Relaxed structures from a DFT study of interstitial C in TeO2 (P41212)

They can include metastable forms and reference structures, such as a clean host or a free molecule. Learned potentials proposed many of the starting structures, and made any amorphous part.

A periodic cell (1 C, 32 O and 16 Te atoms), relaxed in DD-RSH-CAM:
49
Lattice="-9.6885 0 0 0 -9.6885 0 -4.8443 -4.8443 7.7035" pbc="T T T"
Te -9.547 -4.716 0.006
O -5.67 -2.307 0.323
O -2.869 -6.2 0.42
O -8.033 -6.057 0.529
O -3.158 -1.268 0.465
O -8.124 -1.257 0.605
O -9.006 -8.474 1.397
O -4.07 -8.47 1.369
O -3.909 -3.893 1.358
O -9.078 -3.667 1.452
Te -2.524 -7.197 1.944
Te -7.488 -7.137 1.927
Te -2.635 -2.342 1.878
Te -7.589 -2.269 2.054
O -6.23 -5.54 2.434
O -11.122 -10.385 2.472
O -6.304 -10.406 2.512
O -11.016 -5.579 2.481
O -3.88 -11.559 3.163
O -3.784 -6.593 3.155
O -8.613 -6.641 3.306
O -8.75 -11.417 3.382
Te -5.044 -9.94 3.775
Te -10.006 -9.85 3.835
Te -5.06 -5.057 3.775
Te -9.896 -5.068 3.85
O -6.511 -8.574 4.348
O -11.617 -8.525 4.28
O -11.406 -3.714 4.389
O -6.559 -3.694 4.351
O -5.488 -10.994 5.22
O -10.458 -6.176 5.218
O -5.593 -6.159 5.165
O -10.537 -10.887 5.266
Te -7.072 -7.521 5.749
Te -12.13 -7.418 5.67
Te -11.971 -12.345 5.794
Te -7.029 -12.292 5.772
O -8.247 -9.185 6.252
O -8.298 -4.156 6.31
O -13.186 -9.018 6.407
O -13.135 -4.263 6.385
O -10.759 -12.786 7.121
O -5.853 -12.836 7.084
O -5.923 -7.983 7.12
C -10.643 -7.983 7.204
Te -9.463 -14.344 7.648
Te -9.333 -9.799 7.643
Te -14.367 -14.408 7.693

A periodic cell (1 C, 32 O and 16 Te atoms, charge -1, net moment 1 μB), relaxed in DD-RSH-CAM:
49
Lattice="-9.6885 0 0 0 -9.6885 0 -4.8443 -4.8443 7.7035" pbc="T T T"
O -7.733 -6.215 0.406
O -7.985 -1.245 0.419
O -3.155 -6.009 0.473
O -0.942 -2.199 0.452
O -3.301 -1.17 0.596
O -8.726 -3.838 1.338
O -8.917 -8.507 1.382
O -4.155 -8.406 1.367
O -4.191 -3.626 1.368
Te -7.389 -7.154 1.926
Te -2.627 -7.069 1.891
Te -7.489 -2.301 1.862
Te -2.647 -2.181 1.999
O -11.068 -5.485 2.427
O -11.148 -10.302 2.503
O -6.271 -10.328 2.461
O -6.189 -5.534 2.478
O -8.733 -11.489 3.135
O -8.661 -6.575 3.153
O -3.878 -11.339 3.326
O -3.761 -6.572 3.26
Te -9.881 -9.851 3.778
Te -5.109 -9.821 3.801
Te -9.88 -5.029 3.774
Te -5.043 -5.003 3.821
O -11.357 -8.499 4.328
O -6.703 -8.497 4.327
O -11.374 -3.652 4.37
O -6.562 -3.647 4.352
O -10.353 -10.919 5.198
O -5.65 -10.849 5.247
O -10.403 -6.109 5.174
O -5.553 -6.082 5.221
Te -11.941 -7.475 5.746
Te -11.888 -12.253 5.778
Te -7.103 -12.287 5.776
Te -7.201 -7.431 5.751
O -13.087 -9.102 6.216
O -8.427 -9 6.278
O -8.297 -4.19 6.349
O -13.112 -4.12 6.322
O -10.674 -12.761 7.069
O -5.912 -12.754 7.101
O -10.795 -7.945 7.119
C -5.868 -7.945 7.273
Te -14.297 -14.359 7.636
Te -14.287 -9.614 7.578
Te -9.517 -14.348 7.667
Te -9.553 -9.518 7.666

A periodic cell (1 C, 32 O and 16 Te atoms, charge -2), relaxed in DD-RSH-CAM:
49
Lattice="-9.6885 0 0 0 -9.6885 0 -4.8443 -4.8443 7.7035" pbc="T T T"
Te -4.662 -9.502 0.001
Te -9.476 -4.687 0.003
Te -4.701 -4.616 0.021
Te -9.444 -9.601 0.061
O -7.931 -5.805 0.482
O -7.9 -1.2 0.475
O -3.142 -5.807 0.559
O -3.073 -1.025 0.577
O -4.201 -8.336 1.34
O -4.194 -3.381 1.294
O -9.012 -3.509 1.351
C -8.984 -8.466 1.7
Te -7.452 -7.159 1.808
Te -2.551 -7.017 1.845
Te -7.405 -2.312 1.899
Te -2.58 -2.25 1.881
O -10.833 -5.535 2.339
O -6.058 -10.429 2.412
O -5.829 -5.331 2.358
O -10.919 -10.574 2.511
O -10.049 -8.213 2.47
O -8.443 -11.514 3.302
O -3.667 -11.429 3.294
O -3.52 -6.503 3.328
O -8.273 -6.335 3.285
Te -5.01 -9.891 3.828
Te -9.784 -5.067 3.803
Te -9.909 -9.792 3.852
Te -4.916 -4.978 3.872
O -6.583 -8.675 4.409
O -11.432 -3.826 4.373
O -11.522 -8.727 4.466
O -6.533 -3.794 4.452
O -10.322 -6.3 5.061
O -5.494 -6.269 5.087
O -10.442 -11.087 5.206
O -5.49 -11.048 5.186
Te -11.903 -12.316 5.697
Te -11.98 -7.452 5.731
Te -7.066 -7.445 5.713
Te -7.076 -12.306 5.766
O -13.342 -8.887 6.269
O -8.48 -8.906 6.31
O -13.254 -4.225 6.323
O -8.434 -4.126 6.288
O -10.875 -12.878 7.139
O -10.906 -7.949 7.137
O -6.037 -12.776 7.204
O -6.049 -7.942 7.153

A periodic cell (32 O and 16 Te atoms), relaxed in DD-RSH-CAM:
48
Lattice="-9.6885 0 0 0 -9.6885 0 -4.8443 -4.8443 7.7035" pbc="T T T"
O -7.972 -5.96 0.53
O -3.122 -5.967 0.526
O -7.968 -1.12 0.527
O -3.133 -1.129 0.522
O -8.98 -8.381 1.359
O -4.134 -8.389 1.362
O -8.982 -3.535 1.366
O -4.135 -3.548 1.368
Te -7.447 -7.082 1.907
Te -2.603 -7.082 1.909
Te -7.449 -2.237 1.909
Te -2.604 -2.236 1.905
O -10.98 -10.371 2.444
O -6.14 -10.378 2.462
O -10.979 -5.541 2.457
O -6.133 -5.532 2.452
O -8.566 -11.415 3.288
O -3.712 -11.414 3.29
O -8.554 -6.575 3.292
O -3.718 -6.572 3.289
Te -9.873 -9.877 3.838
Te -5.027 -9.874 3.843
Te -5.023 -5.029 3.841
Te -9.871 -5.035 3.851
O -11.43 -8.594 4.394
O -6.577 -8.58 4.394
O -11.425 -3.754 4.393
O -6.581 -3.733 4.386
O -10.377 -11.015 5.202
O -5.525 -11 5.222
O -10.371 -6.165 5.217
O -5.532 -6.155 5.214
Te -11.933 -12.307 5.757
Te -7.088 -12.298 5.76
Te -11.939 -7.467 5.764
Te -7.095 -7.45 5.763
O -13.262 -8.981 6.296
O -8.404 -8.978 6.306
O -13.247 -4.137 6.304
O -8.408 -4.133 6.302
O -10.832 -12.815 7.154
O -5.987 -12.821 7.152
O -10.846 -7.991 7.158
O -5.985 -7.972 7.152
Te -14.349 -14.351 7.693
Te -9.511 -14.349 7.691
Te -14.352 -9.503 7.697
Te -9.505 -9.508 7.694

A periodic cell (1 C, 32 O and 16 Te atoms, charge +4), relaxed in HSE06:
49
Lattice="-9.6885 0 0 0 -9.6885 0 -4.8443 -4.8443 7.7035" pbc="T T T"
Te -4.585 -9.488 0.023
Te -9.598 -4.857 0.045
Te -4.66 -4.712 0.07
O -7.973 -6.041 0.491
O -3.063 -5.966 0.504
O -3.012 -1.111 0.499
O -8.102 -1.258 0.753
O -8.449 -8.818 1.156
C -7.715 -9.84 1.35
O -4.102 -8.347 1.423
O -8.904 -3.699 1.4
O -4.144 -3.567 1.435
Te -2.594 -7.066 1.947
Te -7.217 -6.928 1.991
Te -2.553 -2.149 2.016
O -6.715 -9.909 2.094
Te -7.428 -2.642 2.111
O -10.953 -10.3 2.462
O -10.94 -5.487 2.47
O -6.122 -5.301 2.467
O -8.525 -6.642 3.269
O -3.75 -6.466 3.347
O -8.535 -11.626 3.418
O -3.748 -11.299 3.359
Te -9.806 -4.977 3.847
Te -4.828 -4.788 3.769
Te -9.879 -9.836 3.903
O -6.598 -3.504 4.202
Te -4.71 -9.594 4.351
O -11.39 -8.518 4.377
O -11.329 -3.713 4.392
O -6.344 -8.396 4.54
O -10.394 -10.943 5.311
O -5.574 -10.892 5.319
O -10.258 -6.155 5.292
O -5.536 -5.702 5.341
Te -7.234 -12.197 5.662
Te -11.894 -12.3 5.804
Te -11.759 -7.301 5.761
Te -7.194 -7.528 5.97
O -13.48 -9.165 6.124
O -13.212 -4.32 6.117
O -8.368 -4.109 6.248
O -8.418 -9.013 6.288
O -5.962 -12.858 6.977
Te -5.02 -4.831 7.087
O -10.818 -12.84 7.223
O -10.888 -8.01 7.23
O -5.98 -8.016 7.314

A periodic cell (1 C, 32 O and 16 Te atoms, charge +2), relaxed in r2SCAN:
49
Lattice="-9.6885 0 0 0 -9.6885 0 -4.8443 -4.8443 7.7035" pbc="T T T"
Te -9.516 -4.677 0.044
O -3.005 -6.068 0.391
C -8.085 -9.599 0.452
O -7.94 -6.01 0.542
O -3.202 -1.197 0.507
O -7.972 -1.227 0.625
O -8.478 -8.861 1.403
O -4.109 -3.699 1.36
O -9.021 -3.529 1.45
O -4.07 -8.438 1.463
Te -2.501 -7.081 1.884
Te -7.24 -6.972 2.02
Te -2.574 -2.216 1.963
Te -7.39 -2.358 2.187
O -11.094 -10.277 2.389
O -11.03 -5.429 2.468
O -6.203 -10.368 2.57
O -6.167 -5.342 2.554
O -8.615 -6.627 3.244
O -3.755 -6.456 3.164
O -8.662 -11.442 3.432
O -3.771 -11.444 3.35
Te -4.69 -4.745 3.596
Te -9.957 -9.774 3.785
Te -4.989 -9.785 3.888
Te -9.853 -4.976 3.872
O -6.616 -3.417 4.194
O -11.536 -8.465 4.299
O -6.513 -8.293 4.321
O -11.468 -3.749 4.549
O -10.563 -10.856 5.224
O -10.299 -6.169 5.249
O -4.755 -5.615 5.284
O -5.565 -10.806 5.37
Te -7.168 -12.109 5.707
Te -7.436 -7.55 5.784
Te -11.935 -7.402 5.814
Te -11.904 -12.203 5.898
O -8.438 -9.274 6.186
O -13.253 -8.963 6.331
O -8.444 -4.098 6.254
O -5.932 -13.015 6.878
Te -5.886 -5.328 6.882
O -12.633 -14.065 6.978
O -10.732 -8.039 7.121
O -6.123 -7.949 7.133
O -10.589 -12.486 7.242
Te -9.574 -14.236 7.686
Te -9.575 -9.657 7.669

A periodic cell (1 C, 32 O and 16 Te atoms), relaxed in r2SCAN:
49
Lattice="-9.6885 0 0 0 -9.6885 0 -4.8443 -4.8443 7.7035" pbc="T T T"
Te -9.578 -4.751 0.006
O -5.696 -2.32 0.334
O -2.86 -6.216 0.395
O -3.146 -1.293 0.434
O -8.006 -6.087 0.493
O -8.106 -1.289 0.565
O -9.017 -8.507 1.424
O -4.101 -8.491 1.407
O -3.921 -3.928 1.396
O -9.085 -3.692 1.482
Te -7.442 -7.175 1.925
Te -2.488 -7.234 1.945
Te -2.598 -2.373 1.879
Te -7.549 -2.293 2.059
O -11.089 -10.356 2.442
O -6.21 -5.501 2.4
O -6.279 -10.367 2.482
O -10.987 -5.561 2.457
O -3.858 -11.58 3.196
O -3.768 -6.615 3.183
O -8.583 -6.667 3.333
O -8.727 -11.443 3.418
Te -5.006 -9.895 3.78
Te -9.959 -9.813 3.837
Te -9.847 -5.023 3.848
Te -5.028 -5.013 3.775
O -11.633 -8.505 4.237
O -6.542 -8.546 4.327
O -6.584 -3.66 4.325
O -11.431 -3.689 4.353
O -10.419 -6.15 5.248
O -5.572 -6.128 5.199
O -5.467 -10.962 5.257
O -10.518 -10.859 5.298
Te -12.145 -7.389 5.662
Te -12.017 -12.307 5.787
Te -7.07 -12.25 5.783
Te -7.116 -7.479 5.758
O -8.274 -9.214 6.229
O -13.164 -4.288 6.346
O -8.332 -4.178 6.282
O -13.197 -9.042 6.378
O -5.874 -12.818 7.114
O -10.799 -12.764 7.151
C -10.647 -8.009 7.178
O -5.95 -7.961 7.159
Te -9.383 -9.839 7.648
Te -14.408 -14.452 7.688
Te -9.507 -14.374 7.654

A periodic cell (1 C, 32 O and 16 Te atoms, charge -1, atomic moments summing to 0.6 μB), relaxed in r2SCAN:
49
Lattice="-9.6885 0 0 0 -9.6885 0 -4.8443 -4.8443 7.7035" pbc="T T T"
O -7.727 -6.215 0.385
O -3.134 -6.046 0.434
O -7.975 -1.265 0.39
O -0.925 -2.226 0.461
O -3.295 -1.214 0.563
O -8.943 -8.52 1.41
O -4.161 -8.442 1.399
O -8.732 -3.887 1.373
O -4.196 -3.663 1.405
Te -7.352 -7.186 1.93
Te -2.583 -7.109 1.888
Te -7.449 -2.332 1.863
Te -2.605 -2.215 2.006
O -6.236 -10.303 2.422
O -11.049 -5.44 2.391
O -11.123 -10.265 2.466
O -6.156 -5.509 2.453
O -8.709 -11.508 3.168
O -8.642 -6.595 3.181
O -3.731 -6.594 3.288
O -3.857 -11.36 3.372
Te -9.845 -9.807 3.78
Te -5.066 -9.782 3.801
Te -9.852 -4.977 3.774
Te -4.996 -4.957 3.82
O -11.387 -8.467 4.301
O -6.735 -8.459 4.268
O -11.404 -3.621 4.347
O -6.577 -3.612 4.327
O -10.339 -10.889 5.227
O -10.394 -6.077 5.205
O -5.646 -10.802 5.29
O -5.516 -6.052 5.253
Te -7.221 -7.393 5.739
Te -11.931 -12.209 5.789
Te -7.161 -12.247 5.779
Te -11.987 -7.44 5.753
O -13.098 -9.157 6.192
O -8.442 -9.02 6.252
O -8.326 -4.225 6.314
O -13.151 -4.135 6.29
O -10.694 -12.742 7.097
O -5.959 -12.727 7.139
C -5.848 -7.967 7.231
O -10.824 -7.924 7.157
Te -14.352 -14.385 7.636
Te -14.314 -9.688 7.592
Te -9.56 -14.392 7.667
Te -9.586 -9.555 7.668

A periodic cell (1 C, 32 O and 16 Te atoms, charge -2), relaxed in r2SCAN:
49
Lattice="-9.6885 0 0 0 -9.6885 0 -4.8443 -4.8443 7.7035" pbc="T T T"
Te -4.705 -9.557 0.001
Te -9.511 -4.735 0.004
Te -4.741 -4.66 0.028
Te -9.47 -9.608 0.052
O -7.879 -5.828 0.425
O -7.882 -1.221 0.441
O -3.126 -5.843 0.527
O -3.042 -1.047 0.542
O -4.213 -3.399 1.321
O -4.234 -8.371 1.371
O -9.032 -3.538 1.383
C -8.95 -8.45 1.649
Te -7.366 -7.178 1.815
Te -2.534 -7.075 1.852
Te -7.376 -2.35 1.898
Te -2.541 -2.293 1.878
O -10.813 -5.523 2.304
O -5.839 -5.32 2.341
O -6.036 -10.413 2.381
O -10.876 -10.571 2.477
O -10.019 -8.165 2.464
O -8.416 -11.54 3.34
O -3.634 -11.438 3.327
O -8.217 -6.35 3.324
O -3.518 -6.518 3.362
Te -4.976 -9.851 3.826
Te -9.758 -5.028 3.801
Te -9.868 -9.769 3.858
Te -4.894 -4.934 3.879
O -11.463 -3.801 4.337
O -11.541 -8.712 4.448
O -6.626 -8.648 4.38
O -6.57 -3.764 4.427
O -10.298 -6.27 5.103
O -5.475 -6.236 5.127
O -5.474 -11.018 5.218
O -10.404 -11.087 5.259
Te -11.941 -12.276 5.7
Te -12.017 -7.418 5.741
Te -7.11 -7.41 5.727
Te -7.124 -12.258 5.769
O -13.38 -8.914 6.231
O -8.506 -8.931 6.282
O -13.289 -4.254 6.258
O -8.475 -4.141 6.256
O -10.927 -12.877 7.189
O -6.066 -12.743 7.24
O -10.922 -7.938 7.17
O -6.065 -7.932 7.193

A periodic cell (1 C, 32 O and 16 Te atoms, charge +4), relaxed in DD-RSH-CAM:
49
Lattice="-9.6885 0 0 0 -9.6885 0 -4.8443 -4.8443 7.7035" pbc="T T T"
Te -4.562 -9.464 0.04
Te -9.589 -4.857 0.037
Te -4.651 -4.697 0.08
O -7.975 -6.013 0.51
O -3.07 -5.913 0.543
O -3.037 -1.083 0.555
O -8.09 -1.239 0.768
O -8.438 -8.816 1.128
O -8.892 -3.683 1.339
C -7.72 -9.821 1.355
O -4.09 -8.303 1.396
O -4.16 -3.542 1.417
Te -2.628 -7.021 1.957
Te -7.226 -6.901 1.986
Te -2.583 -2.125 2.035
O -6.751 -9.889 2.111
Te -7.476 -2.619 2.082
O -10.974 -10.336 2.496
O -10.95 -5.497 2.503
O -6.141 -5.316 2.483
O -8.539 -6.612 3.231
O -3.777 -6.418 3.325
O -8.579 -11.641 3.378
O -3.754 -11.273 3.37
Te -9.809 -4.989 3.848
Te -4.874 -4.785 3.761
Te -9.887 -9.88 3.902
O -6.624 -3.529 4.214
Te -4.737 -9.613 4.363
O -11.345 -8.554 4.41
O -11.294 -3.748 4.429
O -6.333 -8.408 4.584
O -10.399 -10.978 5.29
O -5.626 -10.911 5.263
O -10.246 -6.174 5.264
O -5.517 -5.674 5.336
Te -7.216 -12.233 5.665
Te -11.71 -7.314 5.743
Te -11.859 -12.328 5.806
Te -7.178 -7.565 5.996
O -13.52 -9.219 6.112
O -13.179 -4.33 6.133
O -8.407 -9.007 6.32
O -8.333 -4.12 6.293
O -5.912 -12.867 6.919
Te -4.991 -4.828 7.057
O -10.787 -12.843 7.204
O -10.853 -8.007 7.2
O -5.969 -8.045 7.311

A periodic cell (1 C, 32 O and 16 Te atoms, charge -1, atomic moments summing to 0.6 μB), relaxed in r2SCAN:
49
Lattice="-9.6885 0 0 0 -9.6885 0 -4.8443 -4.8443 7.7035" pbc="T T T"
O -2.87 -6.233 0.379
O -7.983 -6.049 0.43
O -3.128 -1.276 0.386
O -5.745 -2.229 0.475
O -8.128 -1.232 0.549
O -8.993 -8.455 1.387
O -4.099 -8.525 1.408
O -3.879 -3.901 1.366
O -9.047 -3.665 1.405
Te -2.51 -7.189 1.935
Te -7.429 -7.106 1.891
Te -2.617 -2.344 1.862
Te -7.46 -2.221 2.012
O -11.089 -10.299 2.436
O -6.208 -5.436 2.385
O -6.286 -10.264 2.47
O -11.018 -5.507 2.465
O -3.884 -11.52 3.157
O -3.81 -6.597 3.175
O -8.592 -6.597 3.277
O -8.705 -11.37 3.371
Te -9.917 -9.775 3.805
Te -5.002 -9.808 3.778
Te -5.009 -4.976 3.769
Te -9.842 -4.95 3.818
O -6.532 -8.455 4.3
O -11.565 -8.44 4.277
O -11.418 -3.598 4.327
O -6.559 -3.607 4.338
O -5.501 -10.88 5.232
O -5.556 -6.057 5.206
O -10.491 -10.789 5.298
O -10.363 -6.033 5.263
Te -12.008 -12.248 5.786
Te -7.086 -12.209 5.79
Te -12.072 -7.387 5.751
Te -7.147 -7.439 5.755
O -8.237 -9.152 6.199
O -13.285 -9.019 6.252
O -13.152 -4.231 6.315
O -8.301 -4.143 6.293
O -5.84 -12.751 7.086
O -10.799 -12.725 7.139
O -5.968 -7.916 7.15
C -10.695 -7.963 7.254
Te -9.504 -14.389 7.633
Te -9.474 -9.69 7.58
Te -14.401 -14.4 7.657
Te -14.434 -9.557 7.664

A periodic cell (1 C, 32 O and 16 Te atoms, charge -1, atomic moments summing to 0.6 μB), relaxed in r2SCAN:
49
Lattice="-9.6885 0 0 0 -9.6885 0 -4.8443 -4.8443 7.7035" pbc="T T T"
Te -4.742 -4.661 0.013
O -7.801 -5.819 0.412
O -3.131 -5.903 0.503
O -7.929 -1.18 0.473
O -3.042 -1.053 0.527
O -4.186 -3.422 1.311
O -4.237 -8.37 1.352
O -9.044 -3.532 1.37
C -8.993 -8.274 1.482
Te -7.264 -7.061 1.797
Te -2.569 -7.095 1.857
Te -7.394 -2.329 1.888
Te -2.546 -2.292 1.875
O -10.845 -5.538 2.318
O -5.879 -5.266 2.302
O -6.061 -10.395 2.37
O -9.885 -8.152 2.395
O -10.895 -10.512 2.476
O -8.449 -11.481 3.326
O -3.654 -11.443 3.31
O -3.59 -6.539 3.332
O -8.201 -6.324 3.296
Te -4.997 -9.855 3.822
Te -9.764 -5.042 3.784
Te -9.886 -9.87 3.932
Te -4.923 -4.927 3.858
O -6.662 -8.642 4.323
O -11.501 -3.827 4.348
O -11.528 -8.714 4.415
O -6.603 -3.749 4.391
O -10.274 -6.302 5.086
O -5.526 -6.22 5.101
O -5.499 -11.014 5.216
O -10.411 -11.139 5.278
Te -12.016 -12.337 5.715
Te -11.988 -7.423 5.716
Te -7.136 -7.441 5.7
Te -7.152 -12.268 5.753
O -13.361 -8.912 6.225
O -13.355 -4.28 6.203
O -8.517 -4.127 6.242
O -8.517 -8.962 6.252
O -11.014 -12.925 7.218
O -6.085 -12.815 7.206
O -6.076 -8.005 7.152
O -10.926 -7.935 7.178
Te -14.404 -14.486 7.678
Te -9.555 -14.422 7.7
Te -14.359 -9.561 7.683
